Relaxed structures: TaTi2Se6

Biaxial strain was applied to TaTi2Se6 in the (001) plane. Positive strain is tensile. Indices refer to the conventional cell of the ordered crystal (C2/m). The atoms and the rest of the lattice relaxed, so that the only stress is the imposed one.

TaTi2Se6 (C2/m), relaxed in BEEF-vdW (VASP):
{"group": "C2/m", "cell": {"a": 16.974, "b": 3.546, "c": 7.877, "beta": 111.48}, "sites": [["Se", "4i", 0.0041, 0.5, 0.2463], ["Se", "4i", 0.1635, 0, 0.0924], ["Se", "4i", 0.1707, 0, 0.5737], ["Ta", "2a", 0, 0, 0], ["Ti", "4i", 0.1687, 0.5, 0.3358]]}

TaTi2Se6 (C2/m), relaxed in HSE06+D3(BJ) (our DFT code):
{"group": "C2/m", "cell": {"a": 15.68, "b": 3.449, "c": 7.258, "beta": 107.24}, "sites": [["Se", "4i", 0.0013, 0.5, 0.7395], ["Se", "4i", 0.1653, 0, 0.5854], ["Se", "4i", 0.1699, 0, 0.0809], ["Ta", "2a", 0, 0, 0], ["Ti", "4i", 0.168, 0.5, 0.3349]]}

TaTi2Se6 (C2/m), -1.2% biaxial strain in the (001) plane, relaxed in r2SCAN+D3(BJ) (our DFT code):
{"group": "C2/m", "cell": {"a": 15.984, "b": 3.476, "c": 7.558, "beta": 107.85}, "sites": [["Se", "4i", 0.001, 0.5, 0.7491], ["Se", "4i", 0.1657, 0, 0.5781], ["Se", "4i", 0.1686, 0, 0.0881], ["Ta", "2a", 0, 0, 0], ["Ti", "4i", 0.1686, 0.5, 0.3356]]}

TaTi2Se6 (C2/m), -1.2% biaxial strain in the (001) plane, relaxed in rVV10 (our DFT code):
{"group": "C2/m", "cell": {"a": 16.146, "b": 3.517, "c": 7.647, "beta": 107.71}, "sites": [["Se", "4i", 0.0016, 0.5, 0.7475], ["Se", "4i", 0.165, 0, 0.5791], ["Se", "4i", 0.1695, 0, 0.0873], ["Ta", "2a", 0, 0, 0], ["Ti", "4i", 0.1687, 0.5, 0.3356]]}

TaTi2Se6 (C2/m), -1.2% biaxial strain in the (001) plane, relaxed in BEEF-vdW (VASP):
{"group": "C2/m", "cell": {"a": 16.774, "b": 3.504, "c": 7.957, "beta": 111.17}, "sites": [["Se", "4i", 0.0021, 0.5, 0.2438], ["Se", "4i", 0.1655, 0, 0.0951], ["Se", "4i", 0.1688, 0, 0.5712], ["Ta", "2a", 0, 0, 0], ["Ti", "4i", 0.1686, 0.5, 0.3358]]}

TaTi2Se6 (C2/m), -1.2% biaxial strain in the (001) plane, relaxed in HSE06+D3(BJ) (our DFT code):
{"group": "C2/m", "cell": {"a": 15.496, "b": 3.408, "c": 7.325, "beta": 106.98}, "sites": [["Se", "4i", 0.0031, 0.5, 0.7413], ["Se", "4i", 0.1636, 0, 0.5833], ["Se", "4i", 0.1717, 0, 0.0832], ["Ta", "2a", 0, 0, 0], ["Ti", "4i", 0.1679, 0.5, 0.3348]]}

TaTi2Se6 (C2/m), -2.4% biaxial strain in the (001) plane, relaxed in r2SCAN+D3(BJ) (our DFT code):
{"group": "C2/m", "cell": {"a": 15.79, "b": 3.434, "c": 7.671, "beta": 107.75}, "sites": [["Se", "4i", 0.0032, 0.5, 0.7526], ["Se", "4i", 0.1636, 0, 0.5744], ["Se", "4i", 0.1708, 0, 0.0919], ["Ta", "2a", 0, 0, 0], ["Ti", "4i", 0.1685, 0.5, 0.3356]]}

TaTi2Se6 (C2/m), -2.4% biaxial strain in the (001) plane, relaxed in rVV10 (our DFT code):
{"group": "C2/m", "cell": {"a": 15.951, "b": 3.474, "c": 7.782, "beta": 107.68}, "sites": [["Se", "4i", 0.004, 0.5, 0.7519], ["Se", "4i", 0.1627, 0, 0.5747], ["Se", "4i", 0.1719, 0, 0.0918], ["Ta", "2a", 0, 0, 0], ["Ti", "4i", 0.1687, 0.5, 0.3356]]}

TaTi2Se6 (C2/m), -2.4% biaxial strain in the (001) plane, relaxed in BEEF-vdW (VASP):
{"group": "C2/m", "cell": {"a": 16.572, "b": 3.461, "c": 8.061, "beta": 110.97}, "sites": [["Se", "4i", 0.0001, 0.5, 0.7594], ["Se", "4i", 0.1666, 0, 0.568], ["Se", "4i", 0.1677, 0, 0.0986], ["Ta", "2a", 0, 0, 0], ["Ti", "4i", 0.1686, 0.5, 0.3358]]}

TaTi2Se6 (C2/m), -2.4% biaxial strain in the (001) plane, relaxed in HSE06+D3(BJ) (our DFT code):
{"group": "C2/m", "cell": {"a": 15.308, "b": 3.366, "c": 7.422, "beta": 106.88}, "sites": [["Se", "4i", 0.0053, 0.5, 0.7444], ["Se", "4i", 0.1615, 0, 0.58], ["Se", "4i", 0.1739, 0, 0.0867], ["Ta", "2a", 0, 0, 0], ["Ti", "4i", 0.1678, 0.5, 0.3347]]}

TaTi2Se6 (C2/m), -3.6% biaxial strain in the (001) plane, relaxed in r2SCAN+D3(BJ) (our DFT code):
{"group": "C2/m", "cell": {"a": 15.597, "b": 3.392, "c": 7.84, "beta": 107.93}, "sites": [["Se", "4i", 0.0059, 0.5, 0.7582], ["Se", "4i", 0.161, 0, 0.5689], ["Se", "4i", 0.1734, 0, 0.0976], ["Ta", "2a", 0, 0, 0], ["Ti", "4i", 0.1685, 0.5, 0.3356]]}

TaTi2Se6 (C2/m), -3.6% biaxial strain in the (001) plane, relaxed in rVV10 (our DFT code):
{"group": "C2/m", "cell": {"a": 15.756, "b": 3.431, "c": 7.966, "beta": 107.9}, "sites": [["Se", "4i", 0.0069, 0.5, 0.758], ["Se", "4i", 0.16, 0, 0.5686], ["Se", "4i", 0.1746, 0, 0.0981], ["Ta", "2a", 0, 0, 0], ["Ti", "4i", 0.1687, 0.5, 0.3356]]}

TaTi2Se6 (C2/m), -3.6% biaxial strain in the (001) plane, relaxed in BEEF-vdW (VASP):
{"group": "C2/m", "cell": {"a": 16.373, "b": 3.418, "c": 8.198, "beta": 110.94}, "sites": [["Se", "4i", 0.0026, 0.5, 0.7637], ["Se", "4i", 0.1642, 0, 0.5637], ["Se", "4i", 0.1701, 0, 0.103], ["Ta", "2a", 0, 0, 0], ["Ti", "4i", 0.1686, 0.5, 0.3357]]}

TaTi2Se6 (C2/m), -3.6% biaxial strain in the (001) plane, relaxed in HSE06+D3(BJ) (our DFT code):
{"group": "C2/m", "cell": {"a": 15.119, "b": 3.325, "c": 7.574, "beta": 107.04}, "sites": [["Se", "4i", 0.0079, 0.5, 0.7498], ["Se", "4i", 0.159, 0, 0.5746], ["Se", "4i", 0.1765, 0, 0.0922], ["Ta", "2a", 0, 0, 0], ["Ti", "4i", 0.1678, 0.5, 0.3346]]}

TaTi2Se6 (C2/m), -3.6% biaxial strain in the (001) plane, other dimensions held, relaxed in r2SCAN+D3(BJ) (our DFT code):
{"group": "C2/m", "cell": {"a": 15.596, "b": 3.392, "c": 7.453, "beta": 107.51}, "sites": [["Se", "4i", 0.0034, 0.5, 0.7449], ["Se", "4i", 0.1633, 0, 0.5813], ["Se", "4i", 0.1715, 0, 0.0854], ["Ta", "2a", 0, 0, 0], ["Ti", "4i", 0.1682, 0.5, 0.3352]]}

TaTi2Se6 (C2/m), -3.6% biaxial strain in the (001) plane, other dimensions held, relaxed in rVV10 (our DFT code):
{"group": "C2/m", "cell": {"a": 15.754, "b": 3.431, "c": 7.526, "beta": 107.32}, "sites": [["Se", "4i", 0.0039, 0.5, 0.743], ["Se", "4i", 0.1627, 0, 0.5827], ["Se", "4i", 0.1722, 0, 0.0842], ["Ta", "2a", 0, 0, 0], ["Ti", "4i", 0.1683, 0.5, 0.3351]]}

TaTi2Se6 (C2/m), -3.6% biaxial strain in the (001) plane, other dimensions held, relaxed in BEEF-vdW (VASP):
{"group": "C2/m", "cell": {"a": 16.365, "b": 3.418, "c": 7.844, "beta": 110.88}, "sites": [["Se", "4i", 0.0005, 0.5, 0.752], ["Se", "4i", 0.1661, 0, 0.5746], ["Se", "4i", 0.1686, 0, 0.0924], ["Ta", "2a", 0, 0, 0], ["Ti", "4i", 0.1683, 0.5, 0.3354]]}

TaTi2Se6 (C2/m), -3.6% biaxial strain in the (001) plane, other dimensions held, relaxed in HSE06+D3(BJ) (our DFT code):
{"group": "C2/m", "cell": {"a": 15.12, "b": 3.325, "c": 7.234, "beta": 106.64}, "sites": [["Se", "4i", 0.0055, 0.5, 0.7378], ["Se", "4i", 0.1611, 0, 0.586], ["Se", "4i", 0.1745, 0, 0.0809], ["Ta", "2a", 0, 0, 0], ["Ti", "4i", 0.1677, 0.5, 0.3344]]}
